Relaxed structures: HgTe

Hydrostatic pressure was applied to HgTe. The atoms and the lattice relaxed at each pressure.

HgTe (F-43m), relaxed in WC (ABINIT):
{"group": "F-43m", "cell": {"a": 6.532}, "sites": [["Hg", "4a", 0, 0, 0], ["Te", "4c", 0.25, 0.25, 0.25]]}

HgTe (F-43m), relaxed in r2SCANh (VASP):
{"group": "F-43m", "cell": {"a": 6.553}, "sites": [["Hg", "4a", 0, 0, 0], ["Te", "4c", 0.25, 0.25, 0.25]]}

HgTe (F-43m), at 1 GPa, relaxed in r2SCAN (VASP):
{"group": "F-43m", "cell": {"a": 6.527}, "sites": [["Hg", "4a", 0, 0, 0], ["Te", "4c", 0.25, 0.25, 0.25]]}

HgTe (F-43m), at 1 GPa, relaxed in PBEsol (VASP):
{"group": "F-43m", "cell": {"a": 6.469}, "sites": [["Hg", "4a", 0, 0, 0], ["Te", "4c", 0.25, 0.25, 0.25]]}

HgTe (F-43m), at 1 GPa, relaxed in WC (ABINIT):
{"group": "F-43m", "cell": {"a": 6.483}, "sites": [["Hg", "4a", 0, 0, 0], ["Te", "4c", 0.25, 0.25, 0.25]]}

HgTe (F-43m), at 1 GPa, relaxed in SCAN (GPAW):
{"group": "F-43m", "cell": {"a": 6.436}, "sites": [["Hg", "4a", 0, 0, 0], ["Te", "4c", 0.25, 0.25, 0.25]]}

HgTe (F-43m), at 1 GPa, relaxed in r2SCAN-L (VASP):
{"group": "F-43m", "cell": {"a": 6.574}, "sites": [["Hg", "4a", 0, 0, 0], ["Te", "4c", 0.25, 0.25, 0.25]]}

HgTe (F-43m), at 1 GPa, relaxed in HSE06 (VASP):
{"group": "F-43m", "cell": {"a": 6.517}, "sites": [["Hg", "4a", 0, 0, 0], ["Te", "4c", 0.25, 0.25, 0.25]]}

HgTe (F-43m), at 1 GPa, relaxed in AM05 (SIESTA):
{"group": "F-43m", "cell": {"a": 6.508}, "sites": [["Hg", "4a", 0, 0, 0], ["Te", "4c", 0.25, 0.25, 0.25]]}

HgTe (F-43m), at 2 GPa, relaxed in WC (ABINIT):
{"group": "F-43m", "cell": {"a": 6.44}, "sites": [["Hg", "4a", 0, 0, 0], ["Te", "4c", 0.25, 0.25, 0.25]]}

HgTe (F-43m), at 2 GPa, relaxed in SCAN (GPAW):
{"group": "F-43m", "cell": {"a": 6.392}, "sites": [["Hg", "4a", 0, 0, 0], ["Te", "4c", 0.25, 0.25, 0.25]]}

HgTe (F-43m), at 2 GPa, relaxed in r2SCAN-L (VASP):
{"group": "F-43m", "cell": {"a": 6.524}, "sites": [["Hg", "4a", 0, 0, 0], ["Te", "4c", 0.25, 0.25, 0.25]]}

HgTe (F-43m), at 2 GPa, relaxed in r2SCANh (VASP):
{"group": "F-43m", "cell": {"a": 6.459}, "sites": [["Hg", "4a", 0, 0, 0], ["Te", "4c", 0.25, 0.25, 0.25]]}

HgTe (F-43m), at 2 GPa, relaxed in AM05 (SIESTA):
{"group": "F-43m", "cell": {"a": 6.469}, "sites": [["Hg", "4a", 0, 0, 0], ["Te", "4c", 0.25, 0.25, 0.25]]}

HgTe (F-43m), at 4 GPa, relaxed in WC (ABINIT):
{"group": "F-43m", "cell": {"a": 6.364}, "sites": [["Hg", "4a", 0, 0, 0], ["Te", "4c", 0.25, 0.25, 0.25]]}

HgTe (F-43m), at 4 GPa, relaxed in SCAN (GPAW):
{"group": "F-43m", "cell": {"a": 6.316}, "sites": [["Hg", "4a", 0, 0, 0], ["Te", "4c", 0.25, 0.25, 0.25]]}

HgTe (F-43m), at 4 GPa, relaxed in r2SCAN-L (VASP):
{"group": "F-43m", "cell": {"a": 6.439}, "sites": [["Hg", "4a", 0, 0, 0], ["Te", "4c", 0.25, 0.25, 0.25]]}

HgTe (F-43m), at 4 GPa, relaxed in HSE06 (VASP):
{"group": "F-43m", "cell": {"a": 6.385}, "sites": [["Hg", "4a", 0, 0, 0], ["Te", "4c", 0.25, 0.25, 0.25]]}

HgTe (F-43m), at 4 GPa, relaxed in r2SCANh (VASP):
{"group": "F-43m", "cell": {"a": 6.384}, "sites": [["Hg", "4a", 0, 0, 0], ["Te", "4c", 0.25, 0.25, 0.25]]}

HgTe (F-43m), at 4 GPa, relaxed in AM05 (SIESTA):
{"group": "F-43m", "cell": {"a": 6.395}, "sites": [["Hg", "4a", 0, 0, 0], ["Te", "4c", 0.25, 0.25, 0.25]]}
